Relaxed structures: CoCu2Al4

The outermost plane of Al on both faces of a (100) film of CoCu2Al4 was replaced by Mg, In or Sn. The film has 21 atoms in its cell. They relaxed, at the in-plane lattice that an earlier step gave it.

A (100) film of CoCu2Al4, about 12 Å thick (on the ordered crystal's own axes), relaxed in PBEsol:
21
Lattice="2.7849 0 0 0 8.0188 0 0 0 24.7019" pbc="T T F"
Al 0 0.64 6.666
Al 1.392 3.153 6.714
Cu 0 5.826 7.583
Co 1.392 7.806 8.4
Cu 0 2.052 8.828
Al 1.392 4.321 9.089
Al 0 6.606 10.021
Al 1.392 0.756 10.676
Al 0 3.13 11.13
Cu 1.392 5.285 11.704
Co 0 7.572 12.351
Cu 1.392 1.841 12.998
Al 0 3.995 13.572
Al 1.392 6.37 14.026
Al 0 0.52 14.681
Al 1.392 2.804 15.613
Cu 0 5.073 15.874
Co 1.392 7.339 16.302
Cu 0 1.299 17.119
Al 1.392 3.972 17.988
Al 0 6.485 18.036

A (100) film of CoCu2Al4, about 12 Å thick (on the ordered crystal's own axes), relaxed in r2SCAN:
21
Lattice="2.7849 0 0 0 8.0188 0 0 0 24.7019" pbc="T T F"
Al 0 0.767 6.669
Al 1.392 3.302 6.74
Cu 0 5.709 7.542
Co 1.392 7.767 8.336
Cu 0 2.078 8.834
Al 1.392 4.326 9.174
Al 0 6.612 9.989
Al 1.392 0.735 10.65
Al 0 3.087 11.156
Cu 1.392 5.292 11.698
Co 0 7.572 12.351
Cu 1.392 1.833 13.004
Al 0 4.038 13.546
Al 1.392 6.39 14.052
Al 0 0.513 14.713
Al 1.392 2.799 15.528
Cu 0 5.047 15.868
Co 1.392 7.377 16.366
Cu 0 1.416 17.16
Al 1.392 3.824 17.962
Al 0 6.358 18.033

A (100) film of CoCu2Al4, about 12 Å thick (on the ordered crystal's own axes), with Mg for the outermost Al, relaxed in PBEsol:
21
Lattice="2.7849 0 0 0 8.0188 0 0 0 24.3681" pbc="T T F"
Mg 1.392 3.526 6.173
Mg 0 0.583 6.326
Cu 0 5.861 7.404
Co 1.392 7.786 8.307
Cu 0 2.011 8.65
Al 1.392 4.257 8.843
Al 0 6.58 9.87
Al 1.392 0.765 10.513
Al 0 3.165 10.94
Cu 1.392 5.286 11.56
Co 0 7.572 12.184
Cu 1.392 1.84 12.808
Al 0 3.961 13.428
Al 1.392 6.36 13.856
Al 0 0.545 14.498
Al 1.392 2.868 15.526
Cu 0 5.115 15.718
Co 1.392 7.358 16.062
Cu 0 1.264 16.964
Mg 0 6.542 18.042
Mg 1.392 3.599 18.196

A (100) film of CoCu2Al4, about 12 Å thick (on the ordered crystal's own axes), with Mg for the outermost Al, relaxed in r2SCAN:
21
Lattice="2.7849 0 0 0 8.0188 0 0 0 24.3681" pbc="T T F"
Mg 1.392 3.515 6.204
Mg 0 0.602 6.314
Cu 0 5.856 7.384
Co 1.392 7.784 8.286
Cu 0 2.031 8.639
Al 1.392 4.285 8.865
Al 0 6.595 9.863
Al 1.392 0.766 10.501
Al 0 3.16 10.94
Cu 1.392 5.287 11.558
Co 0 7.572 12.184
Cu 1.392 1.838 12.81
Al 0 3.965 13.428
Al 1.392 6.36 13.867
Al 0 0.53 14.505
Al 1.392 2.84 15.503
Cu 0 5.095 15.729
Co 1.392 7.36 16.083
Cu 0 1.27 16.984
Mg 0 6.524 18.055
Mg 1.392 3.611 18.164

A (100) film of CoCu2Al4, about 12 Å thick (on the ordered crystal's own axes), with In for the outermost Al, relaxed in PBEsol:
21
Lattice="2.7849 0 0 0 8.0188 0 0 0 24.3681" pbc="T T F"
In 1.392 3.592 6.136
In 0 0.534 6.187
Cu 0 5.867 7.469
Co 1.392 7.829 8.291
Cu 0 2.024 8.64
Al 1.392 4.273 8.905
Al 0 6.598 9.871
Al 1.392 0.761 10.515
Al 0 3.137 10.955
Cu 1.392 5.276 11.547
Co 0 7.572 12.184
Cu 1.392 1.849 12.821
Al 0 3.988 13.413
Al 1.392 6.364 13.853
Al 0 0.528 14.497
Al 1.392 2.853 15.464
Cu 0 5.101 15.728
Co 1.392 7.315 16.077
Cu 0 1.258 16.899
In 1.392 3.533 18.232
In 0 6.591 18.181

A (100) film of CoCu2Al4, about 12 Å thick (on the ordered crystal's own axes), with In for the outermost Al, relaxed in r2SCAN:
21
Lattice="2.7849 0 0 0 8.0188 0 0 0 24.3681" pbc="T T F"
In 1.392 3.627 6.122
In 0 0.535 6.153
Cu 0 5.853 7.459
Co 1.392 7.822 8.27
Cu 0 2.026 8.631
Al 1.392 4.278 8.923
Al 0 6.603 9.862
Al 1.392 0.755 10.503
Al 0 3.127 10.957
Cu 1.392 5.275 11.546
Co 0 7.572 12.184
Cu 1.392 1.85 12.822
Al 0 3.998 13.411
Al 1.392 6.37 13.865
Al 0 0.522 14.506
Al 1.392 2.847 15.445
Cu 0 5.1 15.737
Co 1.392 7.322 16.098
Cu 0 1.272 16.909
In 1.392 3.499 18.246
In 0 6.59 18.215

A (100) film of CoCu2Al4, about 12 Å thick (on the ordered crystal's own axes), with Sn for the outermost Al, relaxed in PBEsol:
21
Lattice="2.7849 0 0 0 8.0188 0 0 0 24.3681" pbc="T T F"
Sn 1.392 3.788 6.025
Sn 0 0.589 6.269
Cu 0 5.906 7.433
Co 1.392 7.818 8.311
Cu 0 2.037 8.621
Al 1.392 4.252 8.831
Al 0 6.543 9.89
Al 1.392 0.764 10.506
Al 0 3.165 10.922
Cu 1.392 5.263 11.597
Co 0 7.572 12.184
Cu 1.392 1.863 12.771
Al 0 3.96 13.446
Al 1.392 6.362 13.862
Al 0 0.583 14.478
Al 1.392 2.874 15.537
Cu 0 5.089 15.747
Co 1.392 7.327 16.057
Cu 0 1.22 16.935
Sn 0 6.536 18.1
Sn 1.392 3.337 18.343

A (100) film of CoCu2Al4, about 12 Å thick (on the ordered crystal's own axes), with Sn for the outermost Al, relaxed in r2SCAN:
21
Lattice="2.7849 0 0 0 8.0188 0 0 0 24.3681" pbc="T T F"
Sn 1.392 3.837 5.994
Sn 0 0.577 6.235
Cu 0 5.906 7.422
Co 1.392 7.823 8.294
Cu 0 2.038 8.613
Al 1.392 4.261 8.829
Al 0 6.548 9.881
Al 1.392 0.759 10.495
Al 0 3.166 10.916
Cu 1.392 5.264 11.598
Co 0 7.572 12.184
Cu 1.392 1.862 12.77
Al 0 3.96 13.452
Al 1.392 6.366 13.873
Al 0 0.577 14.487
Al 1.392 2.865 15.539
Cu 0 5.087 15.755
Co 1.392 7.322 16.074
Cu 0 1.219 16.946
Sn 0 6.548 18.133
Sn 1.392 3.288 18.374
